Relaxed structures: ScNbO4

A uniaxial stress strained ScNbO4 along [100]. Positive strain is tensile. Indices refer to the conventional cell of the ordered crystal (Cmmm). On the tetragonal axes of the simpler crystal in which Sc and Nb aren't told apart, [100] is of the type <110>. The atoms and the rest of the lattice relaxed, so that the only stress is the imposed one.

ScNbO4 (Cmmm), -0.75% uniaxial strain along [100], relaxed in PBE:
{"group": "Cmmm", "cell": {"a": 6.651, "b": 6.916, "c": 3.142}, "sites": [["Nb", "2a", 0, 0, 0], ["O", "4g", 0.2057, 0.5, 0], ["O", "4j", 0, 0.1862, 0.5], ["Sc", "2c", 0, 0.5, 0.5]]}

ScNbO4 (Cmmm), +0.75% uniaxial strain along [100], relaxed in PBE:
{"group": "Cmmm", "cell": {"a": 6.751, "b": 6.921, "c": 3.127}, "sites": [["Nb", "2a", 0, 0, 0], ["O", "4g", 0.2073, 0.5, 0], ["O", "4j", 0, 0.1864, 0.5], ["Sc", "2c", 0, 0.5, 0.5]]}

ScNbO4 (Cmmm), +1.5% uniaxial strain along [100], relaxed in PBE:
{"group": "Cmmm", "cell": {"a": 6.802, "b": 6.922, "c": 3.12}, "sites": [["Nb", "2a", 0, 0, 0], ["O", "4g", 0.2081, 0.5, 0], ["O", "4j", 0, 0.1864, 0.5], ["Sc", "2c", 0, 0.5, 0.5]]}

ScNbO4 (Cmmm), +1.5% uniaxial strain along [100], other dimensions held, relaxed in PBE:
{"group": "Cmmm", "cell": {"a": 6.802, "b": 6.919, "c": 3.134}, "sites": [["Nb", "2a", 0, 0, 0], ["O", "4g", 0.208, 0.5, 0], ["O", "4j", 0, 0.1862, 0.5], ["Sc", "2c", 0, 0.5, 0.5]]}
